Relaxed structures: HfZrSn2S8

Biaxial strain was applied to HfZrSn2S8 in the (0001) plane. Positive strain is tensile. The atoms and the rest of the lattice relaxed, so that the only stress is the imposed one.

HfZrSn2S8 (P3m1), -0.8% biaxial strain in the (0001) plane, relaxed in PBE+D3(BJ) (VASP):
{"group": "P3m1", "cell": {"a": 3.614, "c": 23.399}, "sites": [["Hf", "1a", 0, 0, 0.6868], ["S", "1a", 0, 0, 0.3742], ["S", "1a", 0, 0, 0.8746], ["S", "1b", "1/3", "2/3", 0.0025], ["S", "1b", "1/3", "2/3", 0.2494], ["S", "1b", "1/3", "2/3", 0.5021], ["S", "1b", "1/3", "2/3", 0.7487], ["S", "1c", "2/3", "1/3", 0.1237], ["S", "1c", "2/3", "1/3", 0.625], ["Sn", "1c", "2/3", "1/3", 0.4381], ["Sn", "1c", "2/3", "1/3", 0.9385], ["Zr", "1a", 0, 0, 0.1865]]}

HfZrSn2S8 (P3m1), +0.8% biaxial strain in the (0001) plane, relaxed in PBE+D3(BJ) (VASP):
{"group": "P3m1", "cell": {"a": 3.672, "c": 23.173}, "sites": [["Hf", "1a", 0, 0, 0.6871], ["S", "1a", 0, 0, 0.3743], ["S", "1a", 0, 0, 0.8746], ["S", "1b", "1/3", "2/3", 0.002], ["S", "1b", "1/3", "2/3", 0.249], ["S", "1b", "1/3", "2/3", 0.5016], ["S", "1b", "1/3", "2/3", 0.7484], ["S", "1c", "2/3", "1/3", 0.1245], ["S", "1c", "2/3", "1/3", 0.6258], ["Sn", "1c", "2/3", "1/3", 0.4379], ["Sn", "1c", "2/3", "1/3", 0.9382], ["Zr", "1a", 0, 0, 0.1867]]}

HfZrSn2S8 (P3m1), +1.6% biaxial strain in the (0001) plane, relaxed in PBE+D3(BJ) (VASP):
{"group": "P3m1", "cell": {"a": 3.702, "c": 23.07}, "sites": [["Hf", "1a", 0, 0, 0.6871], ["S", "1a", 0, 0, 0.3744], ["S", "1a", 0, 0, 0.8748], ["S", "1b", "1/3", "2/3", 0.0018], ["S", "1b", "1/3", "2/3", 0.2487], ["S", "1b", "1/3", "2/3", 0.5014], ["S", "1b", "1/3", "2/3", 0.748], ["S", "1c", "2/3", "1/3", 0.1248], ["S", "1c", "2/3", "1/3", 0.6262], ["Sn", "1c", "2/3", "1/3", 0.4379], ["Sn", "1c", "2/3", "1/3", 0.9382], ["Zr", "1a", 0, 0, 0.1867]]}

HfZrSn2S8 (P3m1), +1.6% biaxial strain in the (0001) plane, other dimensions held, relaxed in PBE+D3(BJ) (VASP):
{"group": "P3m1", "cell": {"a": 3.702, "c": 23.295}, "sites": [["Hf", "1a", 0, 0, 0.6869], ["S", "1a", 0, 0, 0.3749], ["S", "1a", 0, 0, 0.8754], ["S", "1b", "1/3", "2/3", 0.0014], ["S", "1b", "1/3", "2/3", 0.2482], ["S", "1b", "1/3", "2/3", 0.5009], ["S", "1b", "1/3", "2/3", 0.7474], ["S", "1c", "2/3", "1/3", 0.1253], ["S", "1c", "2/3", "1/3", 0.6265], ["Sn", "1c", "2/3", "1/3", 0.4379], ["Sn", "1c", "2/3", "1/3", 0.9384], ["Zr", "1a", 0, 0, 0.1867]]}
